Tetragonal Ho2Zr7Co2Ge4 from first principles

The starting structure is that of Zr9Ni2P4 (P4/mbm), with the Zr on one of its sites replaced by Ho, Ni replaced by Co, and P replaced by Ge.

VASP relaxed the atoms and the lattice in PBE, with PBE PAW potentials (Co, Ge_d, Zr_sv, Ho_3), a 520 eV cutoff, Gaussian smearing of 0.1 eV and 2×2×7 k-points along the computed cell's own vectors. The spins are collinear and spin–orbit coupling is left out, so no moment has an orbital part. An atom's moment is the part within a sphere round it, so the atoms' moments needn't add up to the cell's.

Computing times, on virtual CPUs of a shared Intel Xeon server
Method | k-points | Work | Runs | Total CPU time
PBE (VASP) | 2×2×7 | 1 cell of 30 atoms, relaxed | 5 | 15 h
A total includes any relaxation, mostly from another method's geometry, and further runs for band edges, spin states, other properties or references, whose cells and meshes can differ.

The 4f electrons of Ho are frozen in the core, as in Ho³⁺, so no computed moment includes theirs. By Hund's rules the free ion has 10 μB, from spin and orbit together, and a crystal's field can lower that. The PBE formation energy is against the pure elements, each relaxed by the same method, and has no fitted corrections. In a test on known compounds, such values lay typically 0.05 eV per atom from measured enthalpies, and over 0.18 in one case of ten. It doesn't show whether the crystal is stable against other compounds.

The crystal is tetragonal (P4/mbm). Its 30-atom cell in POSCAR format:
Ho2Zr7Co2Ge4
1.0
12.6288 0 0
0 12.6288 0
0 0 3.7881
Co Ge Zr Ho
4 8 14 4
Direct
0.2559 0.2441 0
0.2441 0.7441 0
0.7559 0.2559 0
0.7441 0.7559 0
0.2238 0.0464 0
0.0464 0.7762 0
0.9536 0.2238 0
0.7762 0.9536 0
0.2762 0.5464 0
0.7238 0.4536 0
0.5464 0.7238 0
0.4536 0.2762 0
0 0 0
0.5 0.5 0
0.1146 0.1748 0.5
0.1748 0.8854 0.5
0.8252 0.1146 0.5
0.8854 0.8252 0.5
0.3854 0.6748 0.5
0.6146 0.3252 0.5
0.6748 0.6146 0.5
0.3252 0.3854 0.5
0.1176 0.3824 0
0.3824 0.8824 0
0.6176 0.1176 0
0.8824 0.6176 0
0.3914 0.1086 0.5
0.1086 0.6086 0.5
0.8914 0.3914 0.5
0.6086 0.8914 0.5

Spin moments in μB, without the 4f electrons of Ho, in the same order of atoms:
PBE: 0.00 0.00 0.00 0.00 0.00 0.00 0.00 0.00 0.00 0.00 0.00 0.00 0.00 0.00 0.00 0.00 0.00 0.00 0.00 0.00 0.00 0.00 0.00 0.00 0.00 0.00 0.00 0.00 0.00 0.00

Net spin moment of the 30-atom cell, without the 4f electrons of Ho: PBE gives 0.00 μB
Formation energy: PBE gives −0.591 eV/atom
Volume: PBE gives 20.14 Å³ per atom

In PBE the state given has no atom with a moment of 0.1 μB or more, and no gap or one of under 0.1 eV. Its spins started with sizes of 2.5 μB on Co. The crystal was first relaxed from a start with parallel spins, and two other patterns of signs were then tried at that geometry. Both ended with much the same moments as the first. An order that wasn't tried may lie lower. The relaxation kept the symmetry of the atoms and their starting spins. Any distortions of under 0.02 Å were then averaged out.